Relaxed structures: InBAs2

Biaxial strain was applied to InBAs2 in the (001) plane. Positive strain is tensile. Indices refer to the conventional cell of the ordered crystal (P-4m2). The atoms and the rest of the lattice relaxed, so that the only stress is the imposed one.

InBAs2 (P-4m2), relaxed in PBEsol+D3(BJ) (GPAW):
{"group": "P-4m2", "cell": {"a": 3.693, "c": 5.707}, "sites": [["As", "2g", 0, 0.5, 0.3076], ["B", "1d", 0, 0, 0.5], ["In", "1b", 0.5, 0.5, 0]]}

InBAs2 (P-4m2), relaxed in LDA (CP2K):
{"group": "P-4m2", "cell": {"a": 3.708, "c": 5.71}, "sites": [["As", "2g", 0, 0.5, 0.3076], ["B", "1d", 0, 0, 0.5], ["In", "1b", 0.5, 0.5, 0]]}

InBAs2 (P-4m2), +1.5% biaxial strain in the (001) plane, relaxed in PBE (VASP):
{"group": "P-4m2", "cell": {"a": 3.84, "c": 5.769}, "sites": [["As", "2g", 0, 0.5, 0.3069], ["B", "1d", 0, 0, 0.5], ["In", "1b", 0.5, 0.5, 0]]}

InBAs2 (P-4m2), +1.5% biaxial strain in the (001) plane, relaxed in PBEsol+D3(BJ) (GPAW):
{"group": "P-4m2", "cell": {"a": 3.748, "c": 5.641}, "sites": [["As", "2g", 0, 0.5, 0.3071], ["B", "1d", 0, 0, 0.5], ["In", "1b", 0.5, 0.5, 0]]}

InBAs2 (P-4m2), +1.5% biaxial strain in the (001) plane, relaxed in r2SCAN (VASP):
{"group": "P-4m2", "cell": {"a": 3.812, "c": 5.709}, "sites": [["As", "2g", 0, 0.5, 0.305], ["B", "1d", 0, 0, 0.5], ["In", "1b", 0.5, 0.5, 0]]}

InBAs2 (P-4m2), +1.5% biaxial strain in the (001) plane, relaxed in LDA (CP2K):
{"group": "P-4m2", "cell": {"a": 3.764, "c": 5.645}, "sites": [["As", "2g", 0, 0.5, 0.307], ["B", "1d", 0, 0, 0.5], ["In", "1b", 0.5, 0.5, 0]]}

InBAs2 (P-4m2), +3% biaxial strain in the (001) plane, relaxed in PBE (VASP):
{"group": "P-4m2", "cell": {"a": 3.897, "c": 5.705}, "sites": [["As", "2g", 0, 0.5, 0.3064], ["B", "1d", 0, 0, 0.5], ["In", "1b", 0.5, 0.5, 0]]}

InBAs2 (P-4m2), +3% biaxial strain in the (001) plane, relaxed in PBEsol+D3(BJ) (GPAW):
{"group": "P-4m2", "cell": {"a": 3.803, "c": 5.574}, "sites": [["As", "2g", 0, 0.5, 0.3068], ["B", "1d", 0, 0, 0.5], ["In", "1b", 0.5, 0.5, 0]]}

InBAs2 (P-4m2), +3% biaxial strain in the (001) plane, relaxed in r2SCAN (VASP):
{"group": "P-4m2", "cell": {"a": 3.869, "c": 5.647}, "sites": [["As", "2g", 0, 0.5, 0.3044], ["B", "1d", 0, 0, 0.5], ["In", "1b", 0.5, 0.5, 0]]}

InBAs2 (P-4m2), +3% biaxial strain in the (001) plane, relaxed in LDA (CP2K):
{"group": "P-4m2", "cell": {"a": 3.819, "c": 5.579}, "sites": [["As", "2g", 0, 0.5, 0.3066], ["B", "1d", 0, 0, 0.5], ["In", "1b", 0.5, 0.5, 0]]}

InBAs2 (P-4m2), +4.5% biaxial strain in the (001) plane, relaxed in PBE (VASP):
{"group": "P-4m2", "cell": {"a": 3.954, "c": 5.64}, "sites": [["As", "2g", 0, 0.5, 0.3061], ["B", "1d", 0, 0, 0.5], ["In", "1b", 0.5, 0.5, 0]]}

InBAs2 (P-4m2), +4.5% biaxial strain in the (001) plane, relaxed in PBEsol+D3(BJ) (GPAW):
{"group": "P-4m2", "cell": {"a": 3.859, "c": 5.503}, "sites": [["As", "2g", 0, 0.5, 0.3065], ["B", "1d", 0, 0, 0.5], ["In", "1b", 0.5, 0.5, 0]]}

InBAs2 (P-4m2), +4.5% biaxial strain in the (001) plane, relaxed in r2SCAN (VASP):
{"group": "P-4m2", "cell": {"a": 3.925, "c": 5.584}, "sites": [["As", "2g", 0, 0.5, 0.3039], ["B", "1d", 0, 0, 0.5], ["In", "1b", 0.5, 0.5, 0]]}

InBAs2 (P-4m2), +4.5% biaxial strain in the (001) plane, relaxed in LDA (CP2K):
{"group": "P-4m2", "cell": {"a": 3.875, "c": 5.51}, "sites": [["As", "2g", 0, 0.5, 0.3063], ["B", "1d", 0, 0, 0.5], ["In", "1b", 0.5, 0.5, 0]]}

InBAs2 (P-4m2), +4.5% biaxial strain in the (001) plane, other dimensions held, relaxed in PBE (VASP):
{"group": "P-4m2", "cell": {"a": 3.954, "c": 5.831}, "sites": [["As", "2g", 0, 0.5, 0.3054], ["B", "1d", 0, 0, 0.5], ["In", "1b", 0.5, 0.5, 0]]}

InBAs2 (P-4m2), +4.5% biaxial strain in the (001) plane, other dimensions held, relaxed in PBEsol+D3(BJ) (GPAW):
{"group": "P-4m2", "cell": {"a": 3.859, "c": 5.708}, "sites": [["As", "2g", 0, 0.5, 0.3052], ["B", "1d", 0, 0, 0.5], ["In", "1b", 0.5, 0.5, 0]]}

InBAs2 (P-4m2), +4.5% biaxial strain in the (001) plane, other dimensions held, relaxed in r2SCAN (VASP):
{"group": "P-4m2", "cell": {"a": 3.925, "c": 5.768}, "sites": [["As", "2g", 0, 0.5, 0.3032], ["B", "1d", 0, 0, 0.5], ["In", "1b", 0.5, 0.5, 0]]}

InBAs2 (P-4m2), +4.5% biaxial strain in the (001) plane, other dimensions held, relaxed in LDA (CP2K):
{"group": "P-4m2", "cell": {"a": 3.875, "c": 5.709}, "sites": [["As", "2g", 0, 0.5, 0.3052], ["B", "1d", 0, 0, 0.5], ["In", "1b", 0.5, 0.5, 0]]}
